Relaxed structures: Ta2PdS6

One point defect at a time was put into Ta2PdS6: S vacancy (site 1 of 3); Pd-on-S antisite (site 2 of 3); Pd interstitial. The perfect cell has 27 atoms. Its lattice was held, and the atoms relaxed.

A neutral Pd-on-S antisite (site 2 of 3) in Ta2PdS6 (C2/m), 27-atom cell, relaxed in rev-vdW-DF2 (Quantum ESPRESSO):
27
Lattice="-5.931 -4.8968 -0.0551 -5.931 4.8968 -0.0551 4.4124 0 -8.9561" pbc="T T T"
Pd -1.546 -1.602 -9.01
Pd -1.46 1.632 -8.999
Pd -1.546 4.866 -9.01
S -5.436 0.003 -7.903
S 0.495 -1.635 -7.848
S 0.565 1.632 -7.824
S -8.39 -0.012 -6.885
S -2.459 -1.621 -6.83
S -2.44 1.632 -6.824
Ta -6.554 -1.645 -6.416
Ta -0.623 0.013 -6.361
Ta -6.578 1.632 -6.415
S -5.451 -3.265 -4.884
S -5.442 0.027 -4.883
S -5.442 3.238 -4.883
S -2.036 0.013 -4.157
S -2.036 3.251 -4.157
S -2.05 -3.265 -4.14
Ta -0.918 -1.611 -2.664
Ta -6.849 -0.022 -2.719
Ta -0.919 1.632 -2.629
Pd -4.767 1.632 -2.418
S -5.013 -1.602 -2.211
S 0.918 -0.03 -2.155
S -8.01 -1.627 -1.222
S -2.079 -0.005 -1.167
S -7.884 1.632 -1.216

A neutral Pd interstitial in Ta2PdS6 (C2/m), 27-atom cell, relaxed in rev-vdW-DF2 (Quantum ESPRESSO):
{"group": "C2/m", "cell": {"a": 11.862, "b": 9.794, "c": 9.984, "beta": 115.7}, "sites": [["Pd", "2a", 0, 0, 0], ["Pd", "2c", 0, 0, 0.5], ["Pd", "4g", 0, 0.334, 0], ["S", "4i", 0.0122, 0, 0.2414], ["S", "4i", 0.1576, 0.5, 0.5458], ["S", "4i", 0.2207, 0, 0.1238], ["S", "8j", 0.0102, 0.3317, 0.2412], ["S", "8j", 0.1628, 0.1678, 0.534], ["S", "8j", 0.2202, 0.3357, 0.1284], ["Ta", "4i", 0.1787, 0.5, 0.2925], ["Ta", "8j", 0.1836, 0.1652, 0.2865]]}
